Relaxed structures: NbFe2In

Biaxial strain was applied to NbFe2In in the (110) plane. Positive strain is tensile. The atoms and the rest of the lattice relaxed, so that the only stress is the imposed one.

NbFe2In (Fm-3m), relaxed in HSE06 (our DFT code):
{"group": "Fm-3m", "cell": {"a": 6.068}, "sites": [["Fe", "8c", 0.25, 0.25, 0.25], ["In", "4b", 0, 0, 0.5], ["Nb", "4a", 0, 0, 0]]}

NbFe2In (Fm-3m), relaxed in OFR2 (VASP):
{"group": "Fm-3m", "cell": {"a": 6.058}, "sites": [["Fe", "8c", 0.25, 0.25, 0.25], ["In", "4b", 0, 0, 0.5], ["Nb", "4a", 0, 0, 0]]}

NbFe2In (Fm-3m), relaxed in revTPSS (VASP):
{"group": "Fm-3m", "cell": {"a": 6.063}, "sites": [["Fe", "8c", 0.25, 0.25, 0.25], ["In", "4b", 0, 0, 0.5], ["Nb", "4a", 0, 0, 0]]}

NbFe2In (Fm-3m), -1% biaxial strain in the (110) plane, relaxed in HSE06 (our DFT code):
{"group": "Immm", "cell": {"a": 4.248, "b": 4.316, "c": 6.008}, "sites": [["Fe", "4j", 0, 0.5, 0.2508], ["In", "2c", 0, 0, 0.5], ["Nb", "2a", 0, 0, 0]]}

NbFe2In (Fm-3m), -1% biaxial strain in the (110) plane, relaxed in PBEsol (our DFT code):
{"group": "Immm", "cell": {"a": 4.237, "b": 4.314, "c": 5.993}, "sites": [["Fe", "4j", 0, 0.5, 0.2511], ["In", "2c", 0, 0, 0.5], ["Nb", "2a", 0, 0, 0]]}

NbFe2In (Fm-3m), -1% biaxial strain in the (110) plane, relaxed in r2SCAN (our DFT code):
{"group": "Immm", "cell": {"a": 4.262, "b": 4.335, "c": 6.027}, "sites": [["Fe", "4j", 0, 0.5, 0.251], ["In", "2c", 0, 0, 0.5], ["Nb", "2a", 0, 0, 0]]}

NbFe2In (Fm-3m), -1% biaxial strain in the (110) plane, relaxed in OFR2 (VASP):
{"group": "Immm", "cell": {"a": 4.241, "b": 4.316, "c": 5.997}, "sites": [["Fe", "4j", 0, 0.5, 0.2511], ["In", "2c", 0, 0, 0.5], ["Nb", "2a", 0, 0, 0]]}

NbFe2In (Fm-3m), -1% biaxial strain in the (110) plane, relaxed in revTPSS (VASP):
{"group": "Immm", "cell": {"a": 4.244, "b": 4.318, "c": 6.002}, "sites": [["Fe", "4j", 0, 0.5, 0.251], ["In", "2c", 0, 0, 0.5], ["Nb", "2a", 0, 0, 0]]}

NbFe2In (Fm-3m), +1% biaxial strain in the (110) plane, relaxed in HSE06 (our DFT code):
{"group": "Immm", "cell": {"a": 4.266, "b": 4.334, "c": 6.129}, "sites": [["Fe", "4j", 0, 0.5, 0.2509], ["In", "2c", 0, 0, 0.5], ["Nb", "2a", 0, 0, 0]]}

NbFe2In (Fm-3m), +1% biaxial strain in the (110) plane, relaxed in PBEsol (our DFT code):
{"group": "Immm", "cell": {"a": 4.246, "b": 4.323, "c": 6.114}, "sites": [["Fe", "4j", 0, 0.5, 0.2512], ["In", "2c", 0, 0, 0.5], ["Nb", "2a", 0, 0, 0]]}

NbFe2In (Fm-3m), +1% biaxial strain in the (110) plane, relaxed in r2SCAN (our DFT code):
{"group": "Immm", "cell": {"a": 4.275, "b": 4.348, "c": 6.149}, "sites": [["Fe", "4j", 0, 0.5, 0.2511], ["In", "2c", 0, 0, 0.5], ["Nb", "2a", 0, 0, 0]]}

NbFe2In (Fm-3m), +1% biaxial strain in the (110) plane, relaxed in OFR2 (VASP):
{"group": "Immm", "cell": {"a": 4.251, "b": 4.326, "c": 6.118}, "sites": [["Fe", "4j", 0, 0.5, 0.2512], ["In", "2c", 0, 0, 0.5], ["Nb", "2a", 0, 0, 0]]}

NbFe2In (Fm-3m), +1% biaxial strain in the (110) plane, relaxed in revTPSS (VASP):
{"group": "Immm", "cell": {"a": 4.256, "b": 4.33, "c": 6.123}, "sites": [["Fe", "4j", 0, 0.5, 0.2511], ["In", "2c", 0, 0, 0.5], ["Nb", "2a", 0, 0, 0]]}

NbFe2In (Fm-3m), +2% biaxial strain in the (110) plane, relaxed in HSE06 (our DFT code):
{"group": "Immm", "cell": {"a": 4.24, "b": 4.377, "c": 6.19}, "sites": [["Fe", "4j", 0, 0.5, 0.2519], ["In", "2c", 0, 0, 0.5], ["Nb", "2a", 0, 0, 0]]}

NbFe2In (Fm-3m), +2% biaxial strain in the (110) plane, relaxed in PBEsol (our DFT code):
{"group": "Immm", "cell": {"a": 4.211, "b": 4.366, "c": 6.174}, "sites": [["Fe", "4j", 0, 0.5, 0.2526], ["In", "2c", 0, 0, 0.5], ["Nb", "2a", 0, 0, 0]]}

NbFe2In (Fm-3m), +2% biaxial strain in the (110) plane, relaxed in r2SCAN (our DFT code):
{"group": "Immm", "cell": {"a": 4.244, "b": 4.391, "c": 6.21}, "sites": [["Fe", "4j", 0, 0.5, 0.2523], ["In", "2c", 0, 0, 0.5], ["Nb", "2a", 0, 0, 0]]}

NbFe2In (Fm-3m), +2% biaxial strain in the (110) plane, relaxed in OFR2 (VASP):
{"group": "Immm", "cell": {"a": 4.218, "b": 4.369, "c": 6.179}, "sites": [["Fe", "4j", 0, 0.5, 0.2525], ["In", "2c", 0, 0, 0.5], ["Nb", "2a", 0, 0, 0]]}

NbFe2In (Fm-3m), +2% biaxial strain in the (110) plane, relaxed in revTPSS (VASP):
{"group": "Immm", "cell": {"a": 4.225, "b": 4.373, "c": 6.184}, "sites": [["Fe", "4j", 0, 0.5, 0.2522], ["In", "2c", 0, 0, 0.5], ["Nb", "2a", 0, 0, 0]]}

NbFe2In (Fm-3m), +2% biaxial strain in the (110) plane, other dimensions held, relaxed in HSE06 (our DFT code):
{"group": "Immm", "cell": {"a": 4.291, "b": 4.377, "c": 6.19}, "sites": [["Fe", "4j", 0, 0.5, 0.2511], ["In", "2c", 0, 0, 0.5], ["Nb", "2a", 0, 0, 0]]}

NbFe2In (Fm-3m), +2% biaxial strain in the (110) plane, other dimensions held, relaxed in PBEsol (our DFT code):
{"group": "Immm", "cell": {"a": 4.28, "b": 4.366, "c": 6.174}, "sites": [["Fe", "4j", 0, 0.5, 0.2514], ["In", "2c", 0, 0, 0.5], ["Nb", "2a", 0, 0, 0]]}

NbFe2In (Fm-3m), +2% biaxial strain in the (110) plane, other dimensions held, relaxed in r2SCAN (our DFT code):
{"group": "Immm", "cell": {"a": 4.305, "b": 4.391, "c": 6.21}, "sites": [["Fe", "4j", 0, 0.5, 0.2513], ["In", "2c", 0, 0, 0.5], ["Nb", "2a", 0, 0, 0]]}

NbFe2In (Fm-3m), +2% biaxial strain in the (110) plane, other dimensions held, relaxed in OFR2 (VASP):
{"group": "Immm", "cell": {"a": 4.283, "b": 4.369, "c": 6.179}, "sites": [["Fe", "4j", 0, 0.5, 0.2515], ["In", "2c", 0, 0, 0.5], ["Nb", "2a", 0, 0, 0]]}

NbFe2In (Fm-3m), +2% biaxial strain in the (110) plane, other dimensions held, relaxed in revTPSS (VASP):
{"group": "Immm", "cell": {"a": 4.287, "b": 4.373, "c": 6.184}, "sites": [["Fe", "4j", 0, 0.5, 0.2513], ["In", "2c", 0, 0, 0.5], ["Nb", "2a", 0, 0, 0]]}
